Relaxed structures: WCo4NiSi9

One point defect at a time was put into WCo4NiSi9: Si vacancy (site 2 of 9); Co vacancy (site 1 of 4). The perfect cell has 45 atoms. Its lattice was held, and the atoms relaxed.

A neutral Si vacancy (site 2 of 9) in WCo4NiSi9 (R3m), 45-atom cell, relaxed in r2SCAN:
44
Lattice="0 -6.5569 0 5.6784 3.2784 0 -1.8928 1.0928 15.6311" pbc="T T T"
Si 1.893 -1.195 0.722
Si 5.589 -1.041 0.721
Si 3.874 2.237 0.722
Si 1.893 -3.297 2.266
Si 0.016 0.01 2.266
Si 3.769 0.01 2.266
Co -0.021 -4.359 3.052
Co 1.893 -1.117 3.054
Co 3.806 2.198 3.054
Si 0 -2.186 3.782
Si 3.786 -2.185 3.782
Si 1.892 1.093 3.772
Si 0 -4.372 5.281
Si 1.893 -1.092 5.284
Si 3.785 2.186 5.284
Ni 0 -2.186 6.2
Ni 3.786 -2.186 6.2
Ni 1.892 1.093 6.194
Si 1.893 -3.278 7.01
Si 0 0 7.01
Si 3.786 0 7.009
W 0 -2.186 8.671
W 3.786 -2.186 8.671
W 1.892 1.093 8.668
Co 1.883 -3.285 9.453
Co 0 0.012 9.453
Co 3.796 -0.006 9.453
Si 1.893 -1.092 10.308
Si 3.785 2.185 10.308
Si 0.001 -4.372 10.367
Si 1.888 -3.281 11.91
Si 0 0.006 11.91
Si 3.791 -0.003 11.91
Co 1.893 -1.093 12.543
Co 3.786 2.185 12.543
Co 0 -4.371 12.641
Si 0 -2.163 13.329
Si 3.766 -2.197 13.329
Si 1.913 1.081 13.329
Si 1.893 -1.093 14.878
Si 3.785 2.186 14.878
Co -1.781 -5.399 15.596
Co 0 -2.315 15.596
Co 1.78 1.158 15.595

A neutral Si vacancy (site 2 of 9) in WCo4NiSi9 (R3m), 45-atom cell, relaxed in PBEsol:
44
Lattice="0 -6.5526 0 5.6747 3.2763 0 -1.8916 1.0921 15.6136" pbc="T T T"
Si 1.891 -1.194 0.714
Si 5.585 -1.04 0.714
Si 3.872 2.236 0.714
Si 1.891 -3.295 2.264
Si 0.016 0.009 2.264
Si 3.767 0.009 2.263
Co -0.021 -4.356 3.039
Co 1.891 -1.116 3.041
Co 3.803 2.196 3.041
Si 0 -2.184 3.779
Si 3.783 -2.184 3.779
Si 1.891 1.092 3.771
Si 0.001 -4.369 5.279
Si 1.892 -1.092 5.281
Si 3.783 2.184 5.281
Ni 0 -2.185 6.186
Ni 3.784 -2.184 6.186
Ni 1.891 1.092 6.18
Si 1.892 -3.275 7.022
Si -0.001 -0.001 7.022
Si 3.784 0 7.021
W 0 -2.185 8.66
W 3.784 -2.184 8.66
W 1.892 1.092 8.657
Co 1.881 -3.283 9.457
Co 0 0.013 9.457
Co 3.794 -0.006 9.457
Si 0.001 -4.369 10.348
Si 1.892 -1.091 10.289
Si 3.783 2.183 10.289
Si 1.886 -3.28 11.889
Si 0 0.006 11.889
Si 3.789 -0.003 11.889
Co 1.892 -1.092 12.534
Co 3.783 2.184 12.534
Co 0 -4.368 12.633
Si 0 -2.166 13.312
Si 3.768 -2.193 13.312
Si 1.907 1.083 13.312
Si 1.891 -1.092 14.861
Si 3.783 2.184 14.861
Co -1.776 -5.393 15.576
Co 0 -2.318 15.576
Co 1.775 1.16 15.575

A neutral Co vacancy (site 1 of 4) in WCo4NiSi9 (R3m), 45-atom cell, relaxed in r2SCAN:
44
Lattice="0 -6.5569 0 5.6784 3.2784 0 -1.8928 1.0928 15.6311" pbc="T T T"
Co 1.893 -3.279 -0.001
Co 3.786 0 -0.001
Si 0 -4.41 0.726
Si 1.86 -1.074 0.726
Si 3.819 2.205 0.726
Si 0 0 2.238
Si 1.893 -3.278 2.293
Si 3.786 0 2.293
Co 0 -4.401 3.026
Co 1.866 -1.077 3.026
Co 3.812 2.2 3.026
Si 0 -2.205 3.779
Si 3.768 -2.176 3.778
Si 1.91 1.103 3.779
Si 0 -4.378 5.271
Si 1.887 -1.089 5.27
Si 3.792 2.189 5.271
Ni 0 -2.196 6.172
Ni 3.776 -2.18 6.166
Ni 1.902 1.098 6.172
Si 1.894 -3.278 7.02
Si -0.001 0.001 7.009
Si 3.786 -0.001 7.02
W 0 -2.186 8.66
W 3.786 -2.186 8.656
W 1.893 1.093 8.66
Co 1.888 -3.281 9.466
Co 0.005 -0.003 9.46
Co 3.786 0.005 9.466
Si -0.008 -4.376 10.319
Si 1.901 -1.097 10.319
Si 3.786 2.194 10.319
Si 1.877 -3.287 11.878
Si 0.015 -0.009 11.876
Si 3.786 0.018 11.878
Co -0.024 -4.385 12.59
Co 1.916 -1.106 12.59
Co 3.786 2.213 12.59
Si 0 -2.186 13.339
Si 1.893 1.093 13.339
Si 3.785 -2.185 13.388
Si -0.031 -4.39 14.893
Si 1.924 -1.111 14.893
Si 3.786 2.222 14.893

A neutral Co vacancy (site 1 of 4) in WCo4NiSi9 (R3m), 45-atom cell, relaxed in PBEsol:
44
Lattice="0 -6.5526 0 5.6747 3.2763 0 -1.8916 1.0921 15.6136" pbc="T T T"
Si 0 -4.418 0.714
Si 1.848 -1.067 0.714
Si 3.826 2.209 0.714
Si 0 0 2.218
Si 1.892 -3.276 2.29
Si 3.783 0 2.29
Co 0 -4.398 3.012
Co 1.865 -1.076 3.012
Co 3.809 2.199 3.012
Si 0 -2.204 3.774
Si 3.766 -2.174 3.773
Si 1.908 1.102 3.774
Si 0 -4.375 5.268
Si 1.885 -1.089 5.268
Si 3.789 2.187 5.268
Ni 0 -2.194 6.156
Ni 3.774 -2.179 6.151
Ni 1.9 1.097 6.156
Si 1.893 -3.276 7.03
Si -0.001 0.001 7.021
Si 3.783 -0.001 7.03
W 0 -2.183 8.648
W 3.784 -2.185 8.644
W 1.891 1.091 8.648
Co 1.887 -3.279 9.47
Co 0.005 -0.003 9.469
Co 3.784 0.005 9.47
Si -0.007 -4.372 10.297
Si 1.9 -1.097 10.297
Si 3.783 2.192 10.297
Si 1.877 -3.285 11.859
Si 0.015 -0.009 11.858
Si 3.783 0.017 11.859
Co -0.024 -4.382 12.581
Co 1.915 -1.106 12.581
Co 3.783 2.212 12.581
Si 0 -2.184 13.321
Si 1.892 1.092 13.321
Si 3.783 -2.184 13.386
Si -0.04 -4.391 14.883
Si 1.931 -1.115 14.883
Si 3.783 2.23 14.883
Co 0 -2.184 15.612
Co 1.892 1.092 15.612
